Computed properties of WMo2Se6 (Cm)

The starting structure is that of MoSe2 (R3m), with 1/3 of the Mo replaced by W in one ordered arrangement.

How was it computed?
We optimised the atoms and lattice with plane-wave PBE+D3(BJ) in VASP, keeping the symmetry. For comparison we relaxed it with the machine-learned potential PET-OMat-S+D3(BJ).

Computing times, on virtual CPUs of a shared server
Method | k-points | One run
PBE+D3(BJ) (VASP) | 8×8×8 | 3.5 min on 8 CPUs
PET-OMat-S+D3(BJ) | n/a | under 1 s on 1 CPU
One run is the wall time to compute the 9-atom cell from scratch, at fixed geometry with those k-points, plus any analysis of its bands, orbitals and charges, which differs between methods.

Spin-orbit coupling is left out of the properties listed below, though the crystal holds W.

Where are the atoms?
The crystal is monoclinic (Cm). Its primitive cell in POSCAR format:
WMo2Se6
1.0
0 -3.2848 0
-6.4149 1.6424 -0.0614
-1.1811 1.6424 -8.4528
Se Mo W
6 2 1
Direct
0.562 0.2641 0.86
0.3275 0.7365 0.9185
0.8954 0.2645 0.5263
0.6606 0.7362 0.5851
0.2284 0.2646 0.1923
0.9934 0.7358 0.2511
0.8895 0.0005 0.7786
0.5557 0.0004 0.1109
0.222 0.0005 0.4436

Mo has 6 Se at 2.53 to 2.54 Å; W has 6 Se at 2.53 Å.

What is known of its stability?
At 0 K, PET-OMat-S+D3(BJ) finds no imaginary vibration in a supercell of 72 atoms.

What does the calculation predict?
Property | Method and value
Band gap (eV) | PBE+D3(BJ) gives 0.78
Formation energy (eV/atom) | PBE+D3(BJ) gives −0.637, PET-OMat-S+D3(BJ) gives −0.641
Volume per atom (Å³) | PBE+D3(BJ) gives 19.76, PET-OMat-S+D3(BJ) gives 19.79
Bulk modulus (GPa) | PET-OMat-S+D3(BJ) gives 55
Harmonic-mean hole mass (m_e) | PBE+D3(BJ) gives 0.86

In PBE+D3(BJ) the gap is indirect.